Relaxed structures: Cd5Se2Te3

In Cd5Se2Te3, every Cd atom was replaced by Mg, Zn or Hg. Each began in the structure of Cd5Se2Te3, and the atoms and the lattice relaxed within its symmetry.

Cd5Se2Te3 (I-4m2), relaxed in PBEsol (VASP):
{"group": "I-4m2", "cell": {"a": 4.494, "c": 31.442}, "sites": [["Cd", "2b", 0, 0, 0.5], ["Cd", "4e", 0, 0, 0.1057], ["Cd", "4e", 0, 0, 0.3027], ["Se", "4f", 0, 0.5, 0.6515], ["Te", "2c", 0, 0.5, 0.25], ["Te", "4f", 0, 0.5, 0.0529]]}

Cd5Se2Te3 (I-4m2), relaxed in RPBE (SIESTA):
{"group": "I-4m2", "cell": {"a": 4.648, "c": 32.608}, "sites": [["Cd", "2a", 0, 0, 0], ["Cd", "4e", 0, 0, 0.1974], ["Cd", "4e", 0, 0, 0.3944], ["Se", "4f", 0, 0.5, 0.1515], ["Te", "2d", 0, 0.5, 0.75], ["Te", "4f", 0, 0.5, 0.5528]]}

Mg5Se2Te3 (I-4m2), relaxed in RPBE (SIESTA):
{"group": "I-4m2", "cell": {"a": 4.539, "c": 31.906}, "sites": [["Mg", "2a", 0, 0, 0], ["Mg", "4e", 0, 0, 0.197], ["Mg", "4e", 0, 0, 0.3932], ["Se", "4f", 0, 0.5, 0.1519], ["Te", "2d", 0, 0.5, 0.75], ["Te", "4f", 0, 0.5, 0.5535]]}

Zn5Se2Te3 (I-4m2), relaxed in PBEsol (VASP):
{"group": "I-4m2", "cell": {"a": 4.181, "c": 29.368}, "sites": [["Se", "4f", 0, 0.5, 0.1515], ["Te", "2d", 0, 0.5, 0.75], ["Te", "4f", 0, 0.5, 0.553], ["Zn", "2a", 0, 0, 0], ["Zn", "4e", 0, 0, 0.1972], ["Zn", "4e", 0, 0, 0.3941]]}

Zn5Se2Te3 (I-4m2), relaxed in RPBE (SIESTA):
{"group": "I-4m2", "cell": {"a": 4.356, "c": 30.655}, "sites": [["Se", "4f", 0, 0.5, 0.1515], ["Te", "2d", 0, 0.5, 0.75], ["Te", "4f", 0, 0.5, 0.5529], ["Zn", "2a", 0, 0, 0], ["Zn", "4e", 0, 0, 0.1972], ["Zn", "4e", 0, 0, 0.3941]]}

Hg5Se2Te3 (I-4m2), relaxed in PBEsol (VASP):
{"group": "I-4m2", "cell": {"a": 4.529, "c": 31.528}, "sites": [["Hg", "2a", 0, 0, 0], ["Hg", "4e", 0, 0, 0.1977], ["Hg", "4e", 0, 0, 0.3949], ["Se", "4f", 0, 0.5, 0.1514], ["Te", "2d", 0, 0.5, 0.75], ["Te", "4f", 0, 0.5, 0.5527]]}

Hg5Se2Te3 (I-4m2), relaxed in RPBE (SIESTA):
{"group": "I-4m2", "cell": {"a": 4.678, "c": 32.633}, "sites": [["Hg", "2a", 0, 0, 0], ["Hg", "4e", 0, 0, 0.1978], ["Hg", "4e", 0, 0, 0.3951], ["Se", "4f", 0, 0.5, 0.1513], ["Te", "2d", 0, 0.5, 0.75], ["Te", "4f", 0, 0.5, 0.5526]]}

Hg5Se2Te3 (I-4m2), held on the lattice of Cd5Se2Te3, relaxed in PBEsol (VASP):
{"group": "I-4m2", "cell": {"a": 4.494, "c": 31.442}, "sites": [["Hg", "2a", 0, 0, 0], ["Hg", "4e", 0, 0, 0.1977], ["Hg", "4e", 0, 0, 0.3948], ["Se", "4f", 0, 0.5, 0.1514], ["Te", "2d", 0, 0.5, 0.75], ["Te", "4f", 0, 0.5, 0.5527]]}

Hg5Se2Te3 (I-4m2), held on the lattice of Cd5Se2Te3, relaxed in RPBE (SIESTA):
{"group": "I-4m2", "cell": {"a": 4.65, "c": 32.606}, "sites": [["Hg", "2a", 0, 0, 0], ["Hg", "4e", 0, 0, 0.1978], ["Hg", "4e", 0, 0, 0.3951], ["Se", "4f", 0, 0.5, 0.1513], ["Te", "2d", 0, 0.5, 0.75], ["Te", "4f", 0, 0.5, 0.5525]]}
